Relaxed structures: Zr3NbGa2C2

The Zr and Nb atoms of Zr3NbGa2C2 were arranged in different patterns on the sites that they share. All patterns used one cell of 16 atoms with 8 of these sites, and the atoms and the lattice relaxed.

Zr3NbGa2C2 (P3m1), relaxed in PBEsol (VASP):
{"group": "P3m1", "cell": {"a": 3.249, "c": 13.93}, "sites": [["C", "1c", "2/3", "1/3", 0.4169], ["C", "1c", "2/3", "1/3", 0.9066], ["Ga", "1a", 0, 0, 0.6702], ["Ga", "1b", "1/3", "2/3", 0.1625], ["Nb", "1b", "1/3", "2/3", 0.8238], ["Zr", "1a", 0, 0, 0.326], ["Zr", "1a", 0, 0, 0.9993], ["Zr", "1b", "1/3", "2/3", 0.5086]]}

Zr3NbGa2C2 (P-6m2), relaxed in PBEsol (VASP):
{"group": "P-6m2", "cell": {"a": 3.246, "c": 27.907}, "sites": [["C", "2h", "1/3", "2/3", 0.1277], ["C", "2h", "1/3", "2/3", 0.3724], ["Ga", "1a", 0, 0, 0], ["Ga", "1b", 0, 0, 0.5], ["Ga", "2i", "2/3", "1/3", 0.2542], ["Nb", "2g", 0, 0, 0.331], ["Zr", "2g", 0, 0, 0.1735], ["Zr", "2i", "2/3", "1/3", 0.0824], ["Zr", "2i", "2/3", "1/3", 0.4189]]}

Zr3NbGa2C2 (P-3m1), P-3m1 order with 17% unlike pairs, relaxed in PBEsol (VASP):
{"group": "P-3m1", "cell": {"a": 3.249, "c": 27.856}, "sites": [["C", "1a", 0, 0, 0], ["C", "1b", 0, 0, 0.5], ["C", "2c", 0, 0, 0.2449], ["Ga", "2d", "1/3", "2/3", 0.3728], ["Ga", "2d", "1/3", "2/3", 0.8734], ["Nb", "2d", "1/3", "2/3", 0.2034], ["Zr", "2d", "1/3", "2/3", 0.0457], ["Zr", "2d", "1/3", "2/3", 0.5456], ["Zr", "2d", "1/3", "2/3", 0.7088]]}

Zr3NbGa2C2 (P-3m1), P-3m1 order with 0% unlike pairs, relaxed in r2SCAN (VASP):
{"group": "P-3m1", "cell": {"a": 3.287, "c": 27.944}, "sites": [["C", "1a", 0, 0, 0], ["C", "1b", 0, 0, 0.5], ["C", "2c", 0, 0, 0.2551], ["Ga", "2d", "1/3", "2/3", 0.1276], ["Ga", "2d", "1/3", "2/3", 0.6182], ["Nb", "2d", "1/3", "2/3", 0.4587], ["Zr", "2d", "1/3", "2/3", 0.3013], ["Zr", "2d", "1/3", "2/3", 0.7902], ["Zr", "2d", "1/3", "2/3", 0.9544]]}

Zr3NbGa2C2 (P-3m1), P-3m1 order with 0% unlike pairs, relaxed in PBEsol (VASP):
{"group": "P-3m1", "cell": {"a": 3.255, "c": 27.845}, "sites": [["C", "1a", 0, 0, 0], ["C", "1b", 0, 0, 0.5], ["C", "2c", 0, 0, 0.2553], ["Ga", "2d", "1/3", "2/3", 0.1276], ["Ga", "2d", "1/3", "2/3", 0.6183], ["Nb", "2d", "1/3", "2/3", 0.4587], ["Zr", "2d", "1/3", "2/3", 0.3012], ["Zr", "2d", "1/3", "2/3", 0.79], ["Zr", "2d", "1/3", "2/3", 0.9545]]}
